Relaxed structures: Cd4Zn3SeTe6

In Cd4Zn3SeTe6, one Te atom in 18 (site 3 of 6) was replaced by P, Sb or Bi. All runs used one cell of 42 atoms, in which the atoms and the lattice relaxed.

Cd4Zn3SeTe6 (R3m), relaxed in r2SCAN:
{"group": "R3m", "cell": {"a": 4.452, "c": 76.815}, "sites": [["Cd", "3a", 0, 0, 0.1428], ["Cd", "3a", 0, 0, 0.5721], ["Cd", "3a", 0, 0, 0.7135], ["Cd", "3a", 0, 0, 0.8603], ["Se", "3a", 0, 0, 0.8948], ["Te", "3a", 0, 0, 0.0326], ["Te", "3a", 0, 0, 0.1795], ["Te", "3a", 0, 0, 0.3209], ["Te", "3a", 0, 0, 0.462], ["Te", "3a", 0, 0, 0.6091], ["Te", "3a", 0, 0, 0.7502], ["Zn", "3a", 0, 0, 0.2864], ["Zn", "3a", 0, 0, 0.4275], ["Zn", "3a", 0, 0, 0.9982]]}

Cd4Zn3SeTe6 (R3m), relaxed in PBEsol:
{"group": "R3m", "cell": {"a": 4.413, "c": 76.066}, "sites": [["Cd", "3a", 0, 0, 0.1428], ["Cd", "3a", 0, 0, 0.5721], ["Cd", "3a", 0, 0, 0.7135], ["Cd", "3a", 0, 0, 0.8603], ["Se", "3a", 0, 0, 0.8948], ["Te", "3a", 0, 0, 0.0327], ["Te", "3a", 0, 0, 0.1795], ["Te", "3a", 0, 0, 0.3209], ["Te", "3a", 0, 0, 0.462], ["Te", "3a", 0, 0, 0.609], ["Te", "3a", 0, 0, 0.7503], ["Zn", "3a", 0, 0, 0.2863], ["Zn", "3a", 0, 0, 0.4275], ["Zn", "3a", 0, 0, 0.9982]]}

P substituting for Te (site 3 of 6) in Cd4Zn3SeTe6 (R3m), 1 in 18, relaxed in r2SCAN:
42
Lattice="-0.0052 -7.6594 0.0023 -6.6307 -3.8342 -0.0023 2.1953 -1.2675 -25.522" pbc="T T T"
Zn -2.225 -8.933 -25.41
Zn -4.43 -5.105 -25.413
Zn -0.012 -5.1 -25.41
Te -4.434 -7.656 -24.579
Te -0.016 -7.653 -24.58
Te -2.222 -3.826 -24.579
Zn -4.434 -7.656 -21.926
Zn -0.016 -7.653 -21.926
Zn -2.223 -3.826 -21.926
Te -4.438 -10.209 -21.096
Te -2.226 -6.377 -21.093
Te -0.014 -2.546 -21.096
Cd -4.439 -10.208 -18.252
Cd -0.015 -2.545 -18.252
Cd -2.227 -6.377 -18.247
Se -2.231 -8.931 -17.42
Se -4.439 -5.099 -17.422
Se -0.017 -5.096 -17.42
Cd -2.226 -8.923 -14.765
Cd -4.424 -5.108 -14.768
Cd -0.021 -5.104 -14.765
Te -4.439 -7.654 -13.641
Te -0.02 -7.651 -13.64
Te -2.226 -3.823 -13.641
Cd -4.206 -7.534 -10.779
Cd -0.231 -7.529 -10.777
Cd -2.214 -4.084 -10.779
Te -4.435 -10.212 -9.912
Te -0.01 -2.546 -9.912
P -2.224 -6.378 -9.82
Zn -2.211 -6.386 -7.512
Zn -4.424 -10.216 -7.286
Zn 0 -2.554 -7.286
Te -2.216 -8.917 -6.476
Te -4.406 -5.119 -6.478
Te -0.022 -5.116 -6.476
Cd -2.211 -8.931 -3.681
Cd -4.41 -5.116 -3.683
Cd -0.007 -5.113 -3.681
Te -4.428 -7.666 -2.529
Te 0.001 -7.663 -2.528
Te -2.211 -3.825 -2.529

P substituting for Te (site 3 of 6) in Cd4Zn3SeTe6 (R3m), 1 in 18, relaxed in PBEsol:
42
Lattice="-0.0012 -7.5881 0.0021 -6.5708 -3.7951 -0.0021 2.1776 -1.2572 -25.2771" pbc="T T T"
Zn -2.203 -8.848 -25.168
Zn -4.39 -5.054 -25.17
Zn -0.011 -5.051 -25.168
Te -4.392 -7.582 -24.344
Te -0.012 -7.582 -24.346
Te -2.202 -3.788 -24.344
Zn -4.391 -7.583 -21.711
Zn -0.012 -7.582 -21.712
Zn -2.201 -3.789 -21.711
Te -4.393 -10.112 -20.89
Te -2.202 -6.318 -20.887
Te -0.011 -2.523 -20.89
Cd -4.392 -10.113 -18.073
Cd -2.201 -6.318 -18.068
Cd -0.01 -2.523 -18.073
Se -4.393 -5.052 -17.25
Se -2.203 -8.849 -17.25
Se -0.01 -5.051 -17.25
Cd -2.2 -8.837 -14.621
Cd -4.378 -5.061 -14.621
Cd -0.019 -5.06 -14.621
Te -4.394 -7.585 -13.504
Te -0.009 -7.584 -13.503
Te -2.2 -3.786 -13.504
Cd -4.17 -7.463 -10.677
Cd -0.221 -7.461 -10.676
Cd -2.194 -4.04 -10.677
Te -4.389 -10.115 -9.823
Te -0.007 -2.525 -9.823
P -2.199 -6.319 -9.733
Zn -2.191 -6.324 -7.435
Zn -4.382 -10.118 -7.215
Zn -0.001 -2.529 -7.215
Te -2.193 -8.827 -6.418
Te -4.36 -5.071 -6.42
Te -0.024 -5.07 -6.418
Cd -2.192 -8.843 -3.65
Cd -4.372 -5.064 -3.652
Cd -0.009 -5.063 -3.65
Te -4.389 -7.592 -2.511
Te 0.004 -7.591 -2.509
Te -2.192 -3.787 -2.511

Sb substituting for Te (site 3 of 6) in Cd4Zn3SeTe6 (R3m), 1 in 18, spin-polarized, relaxed in r2SCAN:
42
Lattice="-0.0008 -7.6902 0.0003 -6.6595 -3.8458 -0.0003 2.2181 -1.2806 -25.6988" pbc="T T T"
Zn -2.221 -8.971 -25.556
Zn -4.442 -5.126 -25.557
Zn -0.002 -5.127 -25.556
Te -4.442 -7.69 -24.736
Te -0.002 -7.69 -24.732
Te -2.221 -3.844 -24.736
Zn -4.442 -7.691 -22.088
Zn -0.001 -7.69 -22.084
Zn -2.221 -3.843 -22.088
Te -4.441 -10.253 -21.257
Te -2.222 -6.408 -21.263
Te -0.001 -2.563 -21.257
Cd -4.441 -10.254 -18.418
Cd -2.222 -6.408 -18.427
Cd -0.001 -2.563 -18.418
Se -2.222 -8.969 -17.595
Se -4.439 -5.128 -17.594
Se -0.004 -5.127 -17.595
Cd -2.223 -8.951 -14.949
Cd -4.423 -5.137 -14.947
Cd -0.02 -5.135 -14.949
Te -4.458 -7.699 -13.842
Te 0.012 -7.697 -13.844
Te -2.222 -3.826 -13.842
Cd -4.378 -7.657 -11.02
Cd -0.064 -7.654 -11.025
Cd -2.218 -3.916 -11.02
Te -4.443 -10.256 -9.924
Sb -2.222 -6.408 -9.867
Te 0 -2.56 -9.924
Zn -4.441 -10.254 -7.257
Zn -2.219 -6.409 -7.285
Zn 0 -2.563 -7.257
Te -2.221 -8.98 -6.424
Te -4.446 -5.124 -6.424
Te 0.006 -5.122 -6.424
Cd -2.221 -8.983 -3.605
Cd -4.449 -5.122 -3.606
Cd 0.009 -5.121 -3.605
Te -4.433 -7.687 -2.499
Te -0.008 -7.686 -2.499
Te -2.22 -3.853 -2.499

Sb substituting for Te (site 3 of 6) in Cd4Zn3SeTe6 (R3m), 1 in 18, spin-polarized, relaxed in PBEsol:
42
Lattice="0.0003 -7.6223 0.0004 -6.6012 -3.8108 -0.0004 2.1979 -1.269 -25.4407" pbc="T T T"
Zn -2.201 -8.89 -25.3
Zn -4.404 -5.08 -25.301
Zn -0.002 -5.081 -25.3
Te -4.403 -7.621 -24.491
Te -0.002 -7.621 -24.486
Te -2.202 -3.809 -24.491
Zn -4.404 -7.622 -21.861
Zn 0 -7.622 -21.857
Zn -2.202 -3.808 -21.861
Te -4.402 -10.162 -21.042
Te -2.202 -6.351 -21.049
Te -0.002 -2.54 -21.042
Cd -4.402 -10.162 -18.228
Cd -2.202 -6.351 -18.239
Cd -0.001 -2.54 -18.228
Se -2.201 -8.889 -17.418
Se -4.4 -5.082 -17.418
Se -0.004 -5.082 -17.418
Cd -2.202 -8.869 -14.794
Cd -4.383 -5.092 -14.793
Cd -0.021 -5.092 -14.794
Te -4.419 -7.631 -13.7
Te 0.015 -7.631 -13.699
Te -2.202 -3.791 -13.7
Cd -4.343 -7.587 -10.909
Cd -0.059 -7.588 -10.908
Cd -2.202 -3.878 -10.909
Te -4.402 -10.162 -9.83
Sb -2.202 -6.351 -9.772
Te -0.002 -2.539 -9.83
Zn -4.401 -10.162 -7.187
Zn -2.2 -6.352 -7.205
Zn -0.001 -2.54 -7.187
Te -2.201 -8.899 -6.363
Te -4.407 -5.078 -6.364
Te 0.005 -5.078 -6.363
Cd -2.201 -8.905 -3.574
Cd -4.412 -5.075 -3.576
Cd 0.011 -5.075 -3.574
Te -4.393 -7.617 -2.48
Te -0.008 -7.617 -2.48
Te -2.201 -3.82 -2.48

Bi substituting for Te (site 3 of 6) in Cd4Zn3SeTe6 (R3m), 1 in 18, spin-polarized, relaxed in r2SCAN:
42
Lattice="-0.0017 -7.6965 -0.0001 -6.6645 -3.8497 0.0001 2.2212 -1.2824 -25.7653" pbc="T T T"
Zn -2.221 -8.979 -25.613
Zn -4.445 -5.131 -25.614
Zn -0.001 -5.133 -25.613
Te -4.444 -7.698 -24.796
Te -0.001 -7.697 -24.79
Te -2.222 -3.849 -24.796
Zn -4.445 -7.698 -22.147
Zn 0 -7.698 -22.142
Zn -2.222 -3.847 -22.147
Te -4.444 -10.263 -21.317
Te -2.223 -6.414 -21.324
Te 0 -2.566 -21.317
Cd -4.444 -10.263 -18.478
Cd -2.223 -6.414 -18.489
Cd 0 -2.566 -18.478
Se -2.223 -8.976 -17.658
Se -4.441 -5.133 -17.655
Se -0.004 -5.133 -17.658
Cd -2.226 -8.962 -15.012
Cd -4.426 -5.142 -15.008
Cd -0.018 -5.137 -15.012
Te -4.461 -7.707 -13.905
Te 0.012 -7.704 -13.913
Te -2.223 -3.829 -13.905
Cd -4.418 -7.692 -11.087
Cd -0.026 -7.683 -11.1
Cd -2.214 -3.874 -11.087
Te -4.449 -10.27 -9.942
Bi -2.225 -6.413 -9.865
Te 0.003 -2.559 -9.942
Zn -4.446 -10.264 -7.266
Zn 0 -2.564 -7.266
Zn -2.221 -6.415 -7.207
Te -2.224 -9 -6.415
Te -4.46 -5.123 -6.414
Te 0.016 -5.121 -6.415
Cd -2.223 -8.999 -3.593
Cd -4.459 -5.123 -3.592
Cd 0.016 -5.122 -3.593
Te -4.432 -7.691 -2.49
Te -0.013 -7.69 -2.491
Te -2.222 -3.862 -2.49

Bi substituting for Te (site 3 of 6) in Cd4Zn3SeTe6 (R3m), 1 in 18, spin-polarized, relaxed in PBEsol:
42
Lattice="0.0003 -7.6272 0.0002 -6.6055 -3.8133 -0.0002 2.201 -1.2707 -25.5148" pbc="T T T"
Zn -2.2 -8.896 -25.364
Zn -4.406 -5.083 -25.365
Zn -0.001 -5.087 -25.364
Te -4.405 -7.627 -24.558
Te -2.202 -3.813 -24.558
Te 0 -7.627 -24.549
Zn -4.406 -7.628 -21.927
Zn 0.001 -7.628 -21.921
Zn -2.202 -3.811 -21.927
Te -4.403 -10.169 -21.108
Te -2.203 -6.355 -21.117
Te 0 -2.543 -21.108
Cd -4.403 -10.169 -18.295
Cd -2.203 -6.355 -18.307
Cd 0 -2.543 -18.295
Se -2.201 -8.894 -17.485
Se -4.401 -5.086 -17.485
Se -0.003 -5.087 -17.485
Cd -2.202 -8.878 -14.862
Cd -4.386 -5.095 -14.861
Cd -0.018 -5.095 -14.862
Te -4.421 -7.637 -13.77
Te 0.017 -7.637 -13.77
Te -2.202 -3.794 -13.77
Cd -4.385 -7.615 -10.984
Cd -0.019 -7.616 -10.984
Cd -2.203 -3.835 -10.984
Te -4.404 -10.169 -9.849
Bi -2.202 -6.356 -9.771
Te -0.001 -2.542 -9.849
Zn -4.404 -10.169 -7.198
Zn 0 -2.542 -7.198
Zn -2.201 -6.356 -7.127
Te -2.202 -8.918 -6.354
Te -4.42 -5.075 -6.355
Te 0.017 -5.075 -6.354
Cd -2.202 -8.92 -3.561
Cd -4.422 -5.074 -3.562
Cd 0.018 -5.074 -3.561
Te -4.39 -7.619 -2.471
Te -0.013 -7.619 -2.471
Te -2.202 -3.829 -2.471
